Tetragonal Sc4SiSe3 from first principles

The starting structure is a calculated one from the Alexandria database (agm002242473).

Structure relaxed by r2SCAN in our DFT code. Also run on that structure: the hybrid HSE06 (our DFT code). Relaxed separately: PBEsol (our DFT code) and the machine-learned potential SevenNet-0.

Computing times, on virtual CPUs of a shared AMD EPYC server
Method | k-points | One run
r2SCAN (our DFT code) | 9×9×9 | 53 s on 1 CPU
r2SCAN (VASP) | 9×9×9 | not given
PBEsol (our DFT code) | 9×9×9 | 33 s on 1 CPU
r2SCAN+SOC (our DFT code) | 9×9×9 | 88 s on 2 CPUs
HSE06 (our DFT code) | 9×9×9 | 43 s on 16 CPUs
HSEsol (our DFT code) | 9×9×9 | 51 s on 16 CPUs
SevenNet-0 | n/a | under 1 s on 1 CPU
One run is the wall time to compute the 8-atom cell from scratch, at fixed geometry with those k-points, plus any analysis of its bands, orbitals and charges, which differs between methods.

HSE06 tends to make a metal's bands too wide and its moments too large, so a GGA is often nearer to measurement. The density of states is a broadened average over interpolated bands, and can be 20% or more from the value at the Fermi level itself.

data_Sc4SiSe3
_symmetry_space_group_name_H-M 'I4/mmm'
_symmetry_Int_Tables_number 139
_cell_length_a 5.449
_cell_length_b 5.449
_cell_length_c 11.009
_cell_angle_alpha 90
_cell_angle_beta 90
_cell_angle_gamma 90
loop_
_atom_site_label
_atom_site_fract_x
_atom_site_fract_y
_atom_site_fract_z
Si1 0 0 0
Sc1 0 0.5 0
Sc2 0 0 0.2374
Se1 0 0 0.5
Se2 0 0.5 0.25

At 0 K, PBEsol finds no imaginary vibration at the zone centre.

Formation energy (eV/atom): r2SCAN gives −1.641, PBEsol gives −1.506, SevenNet-0 gives −1.451
Volume per atom (Å³): r2SCAN gives 20.43, PBEsol gives 19.67, SevenNet-0 gives 20.90
Bulk modulus (GPa): PBEsol gives 88, SevenNet-0 gives 75
Density of states at E_F (states/eV per atom): r2SCAN gives 0.40, HSE06 gives 0.33, PBEsol gives 0.40
Shear modulus (GPa): PBEsol gives 55, SevenNet-0 gives 32
Debye temperature from elasticity (K): PBEsol gives 419, SevenNet-0 gives 324
Highest phonon at Γ (cm⁻¹): PBEsol gives 360, SevenNet-0 gives 360

It has no band gap in r2SCAN, and the states at the Fermi level are mainly Sc d. It has none in HSE06 or HSEsol either.